Relaxed structures: SnSSe

Sheets with different numbers of layers were taken from layered SnSSe, stacked as in the bulk. Each sheet stands free in vacuum, and its atoms and in-plane lattice relaxed.

SnSSe (Cm), relaxed in PBE+D3(BJ) (GPAW):
{"group": "Cm", "cell": {"a": 22.736, "b": 3.751, "c": 8.802, "beta": 106.29}, "sites": [["S", "2a", 0.0181, 0, 0.7187], ["S", "2a", 0.0816, 0.5, 0.0826], ["S", "2a", 0.1141, 0.5, 0.52], ["S", "2a", 0.3181, 0.5, 0.1197], ["S", "2a", 0.4841, 0.5, 0.2772], ["Se", "2a", 0.1872, 0, 0.8976], ["Se", "2a", 0.2113, 0, 0.3017], ["Se", "2a", 0.2856, 0.5, 0.6929], ["Se", "2a", 0.3895, 0, 0.4935], ["Se", "2a", 0.4122, 0, 0.9011], ["Sn", "2a", 0.0007, 0, 0.9993], ["Sn", "2a", 0.0993, 0.5, 0.8022], ["Sn", "2a", 0.1966, 0, 0.5969], ["Sn", "2a", 0.3004, 0.5, 0.3979], ["Sn", "2a", 0.4012, 0, 0.1986]]}

A sheet of SnSSe (Cm), 1 layer, relaxed in PBE+D3(BJ) (GPAW):
15
Lattice="16.2539 -0.0067 0 -0.4308 3.7241 0 0 0 16.2519" pbc="T T F"
Se 0.84 1.984 6.389
S 4.308 0.498 6.639
Se 7.301 2.732 6.577
S 13.625 3.463 6.65
S 10.716 1.24 6.756
Sn 2.961 2.229 8.05
Sn 15.804 3.715 8.023
Sn 6.389 0.739 8.17
Sn 12.868 1.489 8.16
Sn 9.446 2.98 8.225
S 2.079 0.241 9.487
S 15.043 1.74 9.522
Se 8.536 0.987 9.822
Se 5.038 2.47 9.755
Se 11.629 3.232 9.815

A sheet of SnSSe (Cm), 2 layers, relaxed in PBE+D3(BJ) (GPAW):
30
Lattice="16.2809 -0.0056 0 -0.4312 3.7279 0 0 0 22.1867" pbc="T T F"
Se 0.842 1.986 6.459
Se 7.283 2.731 6.505
S 4.285 0.496 6.662
S 10.776 1.247 6.663
S 13.689 3.472 6.671
Sn 6.401 0.74 8.127
Sn 12.894 1.492 8.147
Sn 2.966 2.232 8.102
Sn 9.469 2.984 8.097
Sn 15.842 3.721 8.097
S 2.094 0.242 9.555
S 15.05 1.741 9.57
Se 8.589 0.994 9.711
Se 5.08 2.477 9.741
Se 11.607 3.232 9.757
Se 7.281 2.731 12.415
Se 13.756 3.48 12.474
S 4.264 0.493 12.609
S 10.734 1.242 12.612
S 0.916 1.995 12.642
Sn 6.421 0.743 14.042
Sn 0.063 0.007 14.099
Sn 12.854 1.487 14.08
Sn 3.044 2.241 14.086
Sn 9.415 2.978 14.053
S 8.536 0.987 15.494
S 5.199 2.49 15.509
Se 2.219 0.257 15.724
Se 15.011 1.736 15.707
Se 11.53 3.223 15.692
